Computed properties of Fe2Te3Se (Pm)

Fe2Te3Se was modelled from FeTe2 (Pnnm) by replacing 25% of the Te by Se in an ordered pattern.

Our DFT code relaxed the cell in r2SCAN, with our DFT code's soft PAW datasets, plane waves to 500 eV, Gaussian smearing of 0.1 eV. That geometry also served for the hybrid HSEsol (VASP). A copy was also relaxed with PBEsol (our DFT code) and the machine-learned potential PET-OMat-S.

Computing times, on virtual CPUs of a shared Intel Xeon (Granite Rapids) server
Method | k-points | One run
r2SCAN (our DFT code) | 7×6×9 | 3.9 min on 2 CPUs
r2SCAN (VASP) | 7×6×9 | not given
PBEsol (our DFT code) | 7×6×9 | 2.5 min on 2 CPUs
rSCAN (VASP) | 7×6×9 | not given
HSEsol (VASP) | 4×3×5 | not given
PET-OMat-S | n/a | under 1 s on 1 CPU
One run is the wall time to compute the 6-atom cell from scratch, at fixed geometry with those k-points, plus any analysis of its bands, orbitals and charges, which differs between methods.

The properties listed below are for a state with no moment on Fe. Spin-orbit coupling is left out of the properties listed below, though the crystal holds Te. The density of states is a broadened average over interpolated bands, and can be 20% or more from the value at the Fermi level itself.

The crystal is monoclinic (Pm). Its primitive cell in POSCAR format:
Fe2Te3Se
1.0
5.1399 -0.0466 0
-0.0549 6.1323 0
0 0 3.8176
Fe Se Te
2 1 3
Direct
0.0046 0.0054 0
0.4932 0.4958 0.5
0.22 0.3631 0
0.7786 0.6322 0
0.2779 0.8643 0.5
0.7257 0.1392 0.5

Property | Method and value
Band gap (eV) | r2SCAN gives 0.36, HSEsol gives 1.07, PBEsol gives 0.00
Formation energy (eV/atom) | r2SCAN gives −0.093, PBEsol gives −0.279, PET-OMat-S gives −0.202
Volume per atom (Å³) | r2SCAN gives 20.05, PBEsol gives 19.28, PET-OMat-S gives 20.09
Bulk modulus (GPa) | PET-OMat-S gives 107
Density of states within 0.4 eV of E_F (states/eV per atom) | PBEsol gives 0.30

In r2SCAN the gap is indirect; the valence edge is mainly Te p and Fe d; the conduction edge is mainly Fe d.

At 0 K, PET-OMat-S finds no imaginary vibration in a supercell of 48 atoms. Its r2SCAN energy of mixing from FeTe2 and FeSe2 in the Pnnm structure is +31 meV/atom.